Relaxed structures: ScS

In ScS, a fraction x of the S atoms was replaced by N. Every composition used one cell of 6 atoms with 3 of these sites, and the atoms and the lattice relaxed.

ScS (Immm), relaxed in PBE (VASP):
{"group": "Immm", "cell": {"a": 3.691, "b": 3.695, "c": 5.218}, "sites": [["S", "2a", 0, 0, 0], ["Sc", "2c", 0, 0, 0.5]]}

Sc3S2N (Immm), relaxed in PBEsol (CP2K):
{"group": "Immm", "cell": {"a": 3.387, "b": 4.965, "c": 10.795}, "sites": [["N", "2a", 0, 0, 0], ["S", "4i", 0, 0, 0.3248], ["Sc", "2d", 0, 0.5, 0], ["Sc", "4j", 0, 0.5, 0.3649]]}
